Crystal record: RuCo2Ni2 (C2/m)

The starting structure is that of Ni (Fm-3m), with 1/5 of the Ni replaced by Ru and 2/5 of the Ni replaced by Co in one ordered arrangement.

We optimised the atoms and lattice with plane-wave r2SCAN in VASP, keeping the symmetry. For comparison we relaxed it with PBEsol (VASP), the machine-learned potential PET-OMat-S and vdW-DF2 (VASP).

Computing times, on virtual CPUs of a shared Intel Xeon server
Method | k-points | One run
r2SCAN (VASP) | 15×15×15 | not given
PBEsol (VASP) | 15×15×15 | not given
vdW-DF2 (VASP) | 15×15×15 | not given
PET-OMat-S | n/a | under 1 s on 1 CPU
PBEsol+DMFT (w2dynamics) | 14×14×14 | 15 min on 16 CPUs
One run is the wall time to compute the 5-atom cell from scratch, at fixed geometry with those k-points, plus any analysis of its bands, orbitals and charges, which differs between methods. DMFT's k-points and times are for primitive cells, which can have fewer atoms, and one run covers its bands and all the iterations of its loop.

r2SCAN tends to overstate a metal's moments. vdW-DF2 is the second nonlocal van der Waals functional, made for molecules. The density of states is a broadened average over interpolated bands, and can be 20% or more from the value at the Fermi level itself. The spins were started parallel, and another order may lie lower.

Property | r2SCAN | PBEsol | PET-OMat-S | vdW-DF2
Formation energy (eV/atom) | 0.101 | 0.103 | 0.103 | 0.090
Spin moment per atom (μB) | 1.16 | 0.78 | n/a | 0.91
Volume per atom (Å³) | 11.36 | 11.01 | 11.48 | 12.41
Bulk modulus (GPa) | n/a | n/a | 170 | n/a
Density of states at E_F (states/eV per atom) | 1.03 | 1.44 | n/a | 1.59

It has no band gap in r2SCAN, and the states at the Fermi level are mainly Co d, Ni d and Ru d. In Quantum ESPRESSO, PBEsol gives a spin moment per atom of 0.88 μB (while in VASP it gives 0.78 μB). Dynamical mean-field theory (PBEsol+DMFT in w2dynamics; U = 7.3 eV and J = 0.88 eV on Co d; U = 8.5 eV and J = 0.93 eV on Ni d; U = 4.7 eV and J = 0.62 eV on Ru d) describes the paramagnet at 600 K. Such results depend on U and J. The paramagnet is a Fermi liquid. It has a mass enhancement of 2.1 and unscreened d moments of up to 0.8 μB.

At 0 K, PET-OMat-S finds no imaginary vibration in a supercell of 80 atoms. In r2SCAN it is unstable against its elements.

The crystal is monoclinic, C2/m (No. 12), with a = 8.397 Å, b = 2.501 Å, c = 6.189 Å, β = 119.1°. Its sites are Co 4i (0.104, 0, 0.412); Ni 4i (0.303, 0, 0.204); Ru 2b (0, 1/2, 0).